Computed properties of TaNb3Au (Cm)

TaNb3Au was built from Ta4Au (I4/m) by replacing 75% of the Ta by Nb in an ordered pattern.

Method
Structure relaxed by r2SCAN in a DFT program. Relaxed separately: PBEsol and the machine-learned potential MACE-MPA-0.

Computing times, on virtual CPUs of a shared AMD EPYC server
Method | k-points | One run
r2SCAN | 12×12×12 | 2.5 min on 2 CPUs
PBEsol | 12×12×12 | 2.9 min on 1 CPU
MACE-MPA-0 | n/a | under 1 s on 1 CPU
One run is the wall time to compute the 5-atom cell from scratch, at fixed geometry with those k-points, plus any analysis of its bands, orbitals and charges, which differs between methods.

The density of states is a broadened average over interpolated bands, and can be 20% or more from the value at the Fermi level itself.

Structure
The crystal is monoclinic (Cm). Its primitive cell in POSCAR format:
TaNb3Au
1.0
1.7366 -0.0164 -5.0774
1.7366 0.0164 5.0774
-1.7366 -5.076 -0.0164
Nb Ta Au
3 1 1
Direct
0.1933 0.3962 0.5895
0.8069 0.605 0.4119
0.604 0.1905 0.7945
0.3951 0.8074 0.2025
0.0006 0.0009 0.0016

Properties
Property | r2SCAN | PBEsol | MACE-MPA-0
Formation energy (eV/atom) | −0.045 | −0.041 | −0.022
Volume per atom (Å³) | 17.90 | 17.47 | 18.04
Bulk modulus (GPa) | n/a | 193 | 164
Density of states within 0.4 eV of E_F (states/eV per atom) | 0.90 | 0.95 | n/a
Shear modulus (GPa) | n/a | 61 | 52
Debye temperature from elasticity (K) | n/a | 287 | 265

It has no band gap in r2SCAN.

Stability
At 0 K, r2SCAN finds no imaginary vibration at the zone centre.